Crystal record: KCoNb2O7 (Pmc21)

The starting structure is that of CsBiNb2O7 (Pmc21), with Bi replaced by Co, and Cs replaced by K.

Method
VASP relaxed the atoms and the lattice in PBE+U, with PBE PAW potentials (O, K_sv, Co, Nb_pv), a 520 eV cutoff, Gaussian smearing of 0.05 eV, U = 3.32 eV on Co d and 2×5×4 k-points along the computed cell's own vectors. r2SCAN was run once at that geometry, with no U, from the same starting spins. The spins are collinear and spin–orbit coupling is left out, so no moment has an orbital part. An atom's moment is the part within a sphere round it, so the atoms' moments needn't add up to the cell's. In a test, such moments on V to Ni lay typically 0.2 to 0.4 μB from measured ordered moments. In a test, a search of spin orders like the one below ended with antiparallel spins for three in four known antiferromagnets, and with parallel ones for seven in eight ferromagnets.

Computing times, on virtual CPUs of a shared server
Method | k-points | Work | Runs | Total CPU time
PBE+U (VASP) | 2×5×4 | 1 cell of 22 atoms, relaxed | 25 | 22 h
r2SCAN (VASP) | 2×5×4 | 1 cell of 22 atoms, fixed geometry | 1 | 54 min
A total includes any relaxation, mostly from another method's geometry, and further runs for band edges, spin states, other properties or references, whose cells and meshes can differ.

A machine-learned potential finds that the relaxed structure, once disturbed, distorts and gains about 9 meV per atom or more. The PBE+U formation energy is against the pure elements, each relaxed by the same method but with no U on Co. It includes the fitted corrections of Wang et al. (2021) that the Materials Project uses: −0.687 eV for each O and −1.638 eV for each Co. In a test on known compounds, such values lay typically 0.05 eV per atom from measured enthalpies, and over 0.18 in one case of ten. It doesn't show whether the crystal is stable against other compounds.

Structure
The crystal is orthorhombic (Pmc21). Its 22-atom cell in extended XYZ format, in Å:
22
Lattice="10.9161 0 0 0 5.1901 0 0 0 5.2711" pbc="T T T"
O 8.648 2.157 0.511
O 9.563 4.738 4.933
O 3.94 4.325 1.206
O 1.353 4.738 4.933
O 1.353 0.452 2.297
O 0 3.207 1.955
O 6.976 0.865 3.841
O 8.648 3.033 3.146
O 0 1.983 4.59
O 2.268 3.033 3.146
O 6.976 4.325 1.206
O 3.94 0.865 3.841
O 2.268 2.157 0.511
O 9.563 0.452 2.297
K 5.458 1.323 1.174
K 5.458 3.867 3.81
Co 0 1.434 1.179
Co 0 3.756 3.814
Nb 8.716 1.269 3.998
Nb 2.2 3.921 1.362
Nb 8.716 3.921 1.362
Nb 2.2 1.269 3.998

Spin moments in μB, in the same order of atoms:
PBE+U: 0.04 −0.09 0.00 −0.09 0.09 −0.02 0.00 −0.04 0.02 −0.04 0.00 0.00 0.04 0.09 0.00 0.00 3.00 −3.00 0.00 0.00 0.00 0.00
r2SCAN: 0.05 −0.11 0.00 −0.11 0.11 −0.02 0.00 −0.05 0.02 −0.05 0.00 0.00 0.05 0.11 0.00 0.00 2.93 −2.93 0.01 −0.01 −0.01 0.01

Results
Net spin moment of the 22-atom cell: PBE+U gives 0.00 μB, r2SCAN gives 0.00 μB
Formation energy: PBE+U gives −2.459 eV/atom
Volume: PBE+U gives 13.57 Å³ per atom

In PBE+U the state given has antiparallel spins that cancel, and a gap at the computed k-points. Its spins started with sizes of 4 μB on Co. The crystal was first relaxed from a start with parallel spins, and one other pattern of signs was then tried at that geometry. That lay 111 meV per atom of Co below the first state, so it was relaxed in its turn and is the one given. The first had parallel spins, with a net moment of 8.00 μB for this cell. An order that wasn't tried may lie lower. The relaxation kept the symmetry of the atoms and their starting spins. Any distortions of under 0.02 Å were then averaged out.